LiRuPb2 (Fm-3m)

This crystal was derived from LiRuGa2 (Fm-3m) by replacing Ga by Pb.

Method
We optimised the atoms and lattice with plane-wave PBEsol in GPAW, keeping the symmetry. For comparison we relaxed it with PBEsol+SOC (VASP).

Computing times, on virtual CPUs of a shared server
Method | k-points | One run
PBEsol (GPAW) | 10×10×10 | 1.7 min on 2 CPUs
PBEsol+SOC (VASP) | 10×10×10 | not given
MS2 (VASP) | 10×10×10 | not given
One run is the wall time to compute the 4-atom cell from scratch, at fixed geometry with those k-points, plus any analysis of its bands, orbitals and charges, which differs between methods.

The plasma energy is the unscreened one, from the bands' slopes on the Fermi surface, which was sampled on a fine grid of its own, and not on the k-mesh. It is not the plasmon's energy, which is shifted by transitions between bands. Among metals that have been measured, Drude fits to optical data mostly come within 10% of such values for simple and noble metals. They are up to about 40% lower for transition metals and their compounds, and lower still for strongly correlated ones. Spin-orbit coupling can matter with Pb: in tests on metals with 5d elements, it lowered the plasma energy by 5% typically and 17% at most. The product ρλ of resistivity and mean free path follows from the Fermi surface alone, which was sampled on a fine grid of its own, and not on the k-mesh. It assumes one mean free path λ for all electrons, and gives neither ρ nor λ by itself. The smaller it is, the less resistivity a thin film's or wire's surfaces add. As a guide to real films it is rough: among metals that have been measured, fits to resistivity against thickness match it for some, and are larger for most, at times tenfold. Spin-orbit coupling can matter with Pb: in tests on W and Pt, it raised ρλ by 10 to 25%.

Structure
The crystal is cubic (Fm-3m). Its primitive cell in fractional coordinates:
a, b, c = 4.732, 4.732, 4.732 Å; α, β, γ = 60°, 60°, 60°
Li 0.5 0.5 0.5
Pb 0.25 0.25 0.25
Pb 0.75 0.75 0.75
Ru 0 0 0

Properties
Formation energy (eV/atom): PBEsol gives 0.102
Volume per atom (Å³): PBEsol gives 18.74, PBEsol+SOC gives 18.70
Drude plasma energy (mean over directions), in eV: PBEsol gives 4.71
Resistivity times mean free path, ρλ (mean over directions), in 10⁻¹⁶ Ω m²: PBEsol gives 13.9

It has no band gap in PBEsol, and the states at the Fermi level are mainly Ru d. Local-orbital PBEsol in the program CP2K disagrees on the formation energy, giving 0.241 eV/atom.

Stability
At 0 K, PBEsol in the program VASP finds no imaginary vibration at the zone centre, though the machine-learned potential SevenNet-l3i5 finds it unstable, with imaginary vibration at the zone centre (down to 39i cm⁻¹). In PBEsol it is unstable against its elements.